Monoclinic LiLa2TaO6 from first principles

The starting structure is that of NaLa2TaO6 (P2_1/c), with Na replaced by Li.

How was it computed?
Structure relaxed by PBEsol in the program VASP. Also run on that structure: the hybrid HSE06@PBE (GPAW). Relaxed separately: the machine-learned potential SevenNet-l3i5.

Computing times, on virtual CPUs of a shared server
Method | k-points | One run
PBEsol (VASP) | 5×4×3 | not given
HSE06@PBE (GPAW) | 3×2×2 | 12 min on 6 CPUs
SevenNet-l3i5 | n/a | 1.3 s on 1 CPU
One run is the wall time to compute the 20-atom cell from scratch, at fixed geometry with those k-points, plus any analysis of its bands, orbitals and charges, which differs between methods.

The HSE06@PBE k-mesh misses a band edge, which was reached by a step of 0.11 eV along the PBEsol bands. A static permittivity above about 25 can be sensitive to the pseudopotential for Ta. Programs then differ by 10 to 40%, and two that agree can share an error.

Where are the atoms?
{"space_group": "P21/c (No. 14)", "abc_angstrom": [5.584, 5.759, 9.645], "angles": [90, 124.97, 90], "sites": [["Li", "2a", 0, 0, 0], ["O", "4e", 0.2584, 0.2855, 0.446], ["O", "4e", 0.6441, 0.4668, 0.2412], ["O", "4e", 0.8355, 0.31, 0.0472], ["La", "4e", 0.2364, 0.5531, 0.2479], ["Ta", "2d", 0.5, 0, 0.5]]}

What does the calculation predict?
Band gap (eV): PBEsol gives 3.90, HSE06@PBE gives 6.04
Formation energy (eV/atom): PBEsol gives −3.229, SevenNet-l3i5 gives −3.143
Volume per atom (Å³): PBEsol gives 12.71, SevenNet-l3i5 gives 13.32
Mean static permittivity: PBEsol gives 30.1
Bulk modulus (GPa): PBEsol gives 104, SevenNet-l3i5 gives 100
Harmonic-mean electron mass (m_e): PBEsol gives 2.165

In PBEsol the valence edge is mainly O p; the conduction edge is mainly Ta d and La f.

What is known of its stability?
At 0 K, PBEsol finds no imaginary vibration at the zone centre.